Crystal record: InSb3Se2Te4 (Imm2)

The starting structure is that of Sb2Te3 (Immm), with 1/4 of the Sb replaced by In and 1/3 of the Te replaced by Se in one ordered arrangement.

The geometry is from r2SCAN (VASP, 450 eV cutoff) under symmetry constraints. Single-point runs followed with the hybrid HSE06 (VASP). Values from PBEsol (GPAW) and the machine-learned potential PET-OMat-S follow a separate relaxation.

Computing times, on virtual CPUs of a shared Intel Xeon server
Method | k-points | One run
r2SCAN (VASP) | 8×8×8 | not given
r2SCAN (GPAW) | 8×8×8 | 49 min on 8 CPUs
PBEsol (GPAW) | 8×8×8 | 11 min on 8 CPUs
MS-PBEl (VASP) | 8×8×8 | not given
HSE06 (VASP) | 8×8×8 | not given
PET-OMat-S | n/a | under 1 s on 1 CPU
One run is the wall time to compute the 10-atom cell from scratch, at fixed geometry with those k-points, plus any analysis of its bands, orbitals and charges, which differs between methods. HSE06 (VASP) takes its exact exchange from every second k-point along each axis.

A machine-learned potential finds that this structure, once disturbed, distorts and gains at least 97 meV per atom. HSE06 tends to make a metal's bands too wide and its moments too large, so a GGA is often nearer to measurement. The density of states is a broadened average over interpolated bands, and can be 20% or more from the value at the Fermi level itself.

data_InSb3Se2Te4
_symmetry_space_group_name_H-M 'Imm2'
_symmetry_Int_Tables_number 44
_cell_length_a 4.282
_cell_length_b 6.184
_cell_length_c 22.449
_cell_angle_alpha 90
_cell_angle_beta 90
_cell_angle_gamma 90
loop_
_atom_site_label
_atom_site_fract_x
_atom_site_fract_y
_atom_site_fract_z
Se1 0 0 0.1124
Se2 0 0 0.4954
In1 0.5 0 0.1921
Sb1 0 0.5 0.1005
Sb2 0.5 0 0.4051
Sb3 0 0.5 0.3015
Te1 0 0 0.8964
Te2 0 0 0.3046
Te3 0 0 0.6939
Te4 0 0.5 0.4981

Method | Formation energy (eV/atom) | Volume per atom (Å³) | Density of states at E_F (states/eV per atom)
r2SCAN | −0.048 | 29.72 | 0.46
HSE06 | n/a | n/a | 0.38
PBEsol | −0.067 | 28.38 | 0.51
PET-OMat-S | −0.057 | 30.62 | n/a

It has no band gap in r2SCAN, and the states at the Fermi level are mainly Sb p and Te p. It has none in HSE06 either.

At 0 K, PET-OMat-S finds it unstable, with imaginary vibration at the zone centre (down to 72i cm⁻¹).